Relaxed structures: NbZrCN

In NbZrCN, every Zr atom was replaced by Ti, Mo or Hf. Each began in the structure of NbZrCN, and the atoms and the lattice relaxed within its symmetry.

NbZrCN (R3m), relaxed in TM (VASP):
{"group": "R3m", "cell": {"a": 3.201, "c": 15.739}, "sites": [["C", "3a", 0, 0, 0.9967], ["N", "3a", 0, 0, 0.5024], ["Nb", "3a", 0, 0, 0.2529], ["Zr", "3a", 0, 0, 0.748]]}

NbZrCN (R3m), relaxed in r2SCAN+rVV10 (VASP):
{"group": "R3m", "cell": {"a": 3.205, "c": 15.76}, "sites": [["C", "3a", 0, 0, 0.9967], ["N", "3a", 0, 0, 0.5023], ["Nb", "3a", 0, 0, 0.2529], ["Zr", "3a", 0, 0, 0.748]]}

NbTiCN (R3m), relaxed in TM (VASP):
{"group": "R3m", "cell": {"a": 3.077, "c": 15.178}, "sites": [["C", "3a", 0, 0, 0.0032], ["N", "3a", 0, 0, 0.4972], ["Nb", "3a", 0, 0, 0.2526], ["Ti", "3a", 0, 0, 0.747]]}

NbTiCN (R3m), relaxed in r2SCAN+rVV10 (VASP):
{"group": "R3m", "cell": {"a": 3.08, "c": 15.188}, "sites": [["C", "3a", 0, 0, 0.9968], ["N", "3a", 0, 0, 0.5026], ["Nb", "3a", 0, 0, 0.7475], ["Ti", "3a", 0, 0, 0.253]]}

NbTiCN (R3m), relaxed in HSE06 (our DFT code):
{"group": "R3m", "cell": {"a": 3.058, "c": 15.158}, "sites": [["C", "3a", 0, 0, 0.0036], ["N", "3a", 0, 0, 0.4971], ["Nb", "3a", 0, 0, 0.2526], ["Ti", "3a", 0, 0, 0.7467]]}

NbMoCN (R3m), relaxed in r2SCAN (our DFT code):
{"group": "R3m", "cell": {"a": 3.131, "c": 15.286}, "sites": [["C", "3a", 0, 0, 0.0029], ["Mo", "3a", 0, 0, 0.7368], ["N", "3a", 0, 0, 0.5051], ["Nb", "3a", 0, 0, 0.2552]]}

NbMoCN (R3m), relaxed in LDA (Quantum ESPRESSO):
{"group": "R3m", "cell": {"a": 3.092, "c": 15.044}, "sites": [["C", "3a", 0, 0, 0.9971], ["Mo", "3a", 0, 0, 0.2618], ["N", "3a", 0, 0, 0.4959], ["Nb", "3a", 0, 0, 0.7452]]}

NbMoCN (R3m), relaxed in TM (VASP):
{"group": "R3m", "cell": {"a": 3.122, "c": 15.248}, "sites": [["C", "3a", 0, 0, 0.0024], ["Mo", "3a", 0, 0, 0.7375], ["N", "3a", 0, 0, 0.5045], ["Nb", "3a", 0, 0, 0.2556]]}

NbMoCN (R3m), relaxed in r2SCAN+rVV10 (VASP):
{"group": "R3m", "cell": {"a": 3.127, "c": 15.262}, "sites": [["C", "3a", 0, 0, 0.9973], ["Mo", "3a", 0, 0, 0.263], ["N", "3a", 0, 0, 0.4949], ["Nb", "3a", 0, 0, 0.7448]]}

NbMoCN (R3m), relaxed in HSE06 (our DFT code):
{"group": "R3m", "cell": {"a": 3.102, "c": 15.25}, "sites": [["C", "3a", 0, 0, 0.0025], ["Mo", "3a", 0, 0, 0.7368], ["N", "3a", 0, 0, 0.5055], ["Nb", "3a", 0, 0, 0.2553]]}

NbHfCN (R3m), relaxed in TM (VASP):
{"group": "R3m", "cell": {"a": 3.176, "c": 15.634}, "sites": [["C", "3a", 0, 0, 0.001], ["Hf", "3a", 0, 0, 0.2519], ["N", "3a", 0, 0, 0.5001], ["Nb", "3a", 0, 0, 0.747]]}

NbHfCN (R3m), relaxed in r2SCAN+rVV10 (VASP):
{"group": "R3m", "cell": {"a": 3.179, "c": 15.656}, "sites": [["C", "3a", 0, 0, 0.0009], ["Hf", "3a", 0, 0, 0.2518], ["N", "3a", 0, 0, 0.5003], ["Nb", "3a", 0, 0, 0.747]]}

NbMoCN (R3m), held on the lattice of NbZrCN, relaxed in r2SCAN (our DFT code):
{"group": "R3m", "cell": {"a": 3.21, "c": 15.785}, "sites": [["C", "3a", 0, 0, 0.9971], ["Mo", "3a", 0, 0, 0.2658], ["N", "3a", 0, 0, 0.4922], ["Nb", "3a", 0, 0, 0.7449]]}

NbMoCN (R3m), held on the lattice of NbZrCN, relaxed in PBEsol (our DFT code):
{"group": "R3m", "cell": {"a": 3.187, "c": 15.649}, "sites": [["C", "3a", 0, 0, 0.0029], ["Mo", "3a", 0, 0, 0.7351], ["N", "3a", 0, 0, 0.5071], ["Nb", "3a", 0, 0, 0.255]]}

NbMoCN (R3m), held on the lattice of NbZrCN, relaxed in LDA (Quantum ESPRESSO):
{"group": "R3m", "cell": {"a": 3.168, "c": 15.555}, "sites": [["C", "3a", 0, 0, 0.997], ["Mo", "3a", 0, 0, 0.2645], ["N", "3a", 0, 0, 0.4933], ["Nb", "3a", 0, 0, 0.7451]]}

NbMoCN (R3m), held on the lattice of NbZrCN, relaxed in TM (VASP):
{"group": "R3m", "cell": {"a": 3.201, "c": 15.739}, "sites": [["C", "3a", 0, 0, 0.9975], ["Mo", "3a", 0, 0, 0.265], ["N", "3a", 0, 0, 0.4932], ["Nb", "3a", 0, 0, 0.7443]]}

NbMoCN (R3m), held on the lattice of NbZrCN, relaxed in r2SCAN+rVV10 (VASP):
{"group": "R3m", "cell": {"a": 3.205, "c": 15.76}, "sites": [["C", "3a", 0, 0, 0.0028], ["Mo", "3a", 0, 0, 0.7345], ["N", "3a", 0, 0, 0.5076], ["Nb", "3a", 0, 0, 0.2551]]}

NbMoCN (R3m), held on the lattice of NbZrCN, relaxed in HSE06 (our DFT code):
{"group": "R3m", "cell": {"a": 3.187, "c": 15.727}, "sites": [["C", "3a", 0, 0, 0.0023], ["Mo", "3a", 0, 0, 0.7343], ["N", "3a", 0, 0, 0.5081], ["Nb", "3a", 0, 0, 0.2553]]}
